Relaxed structures: CrPCl

Sheets with different numbers of (0001) layers were taken from layered CrPCl, stacked as in the bulk. Indices refer to the conventional cell of the ordered crystal (P3m1). Each sheet stands free in vacuum, and its atoms and in-plane lattice relaxed.

A sheet of CrPCl (P3m1), 1 layer, spin-polarized, relaxed in rev-vdW-DF2 (VASP):
3
Lattice="3.4714 0 0 -1.7357 3.0063 0 0 0 15.6448" pbc="T T F"
P 1.736 1.002 6.523
Cr 0 0 7.563
Cl 0 2.004 9.125

A sheet of CrPCl (P3m1), 2 layers, spin-polarized, relaxed in rev-vdW-DF2 (VASP):
6
Lattice="3.4642 0 0 -1.7321 3.0001 0 0 0 21.1473" pbc="T T F"
P 1.732 1 6.493
Cr 0 0 7.539
Cl 0 2 9.107
P 1.732 1 12.04
Cr 0 0 13.097
Cl 0 2 14.656

A sheet of CrPCl (P3m1), 4 layers, spin-polarized, relaxed in rev-vdW-DF2 (VASP):
12
Lattice="3.4559 0 0 -1.7279 2.9929 0 0 0 32.1522" pbc="T T F"
P 1.728 0.998 6.455
Cr 0 0 7.51
Cl 0 1.995 9.091
P 1.728 0.998 11.992
Cr 0 0 13.054
Cl 0 1.995 14.629
P 1.728 0.998 17.528
Cr 0 0 18.59
Cl 0 1.995 20.164
P 1.728 0.998 23.062
Cr 0 0 24.129
Cl 0 1.995 25.689
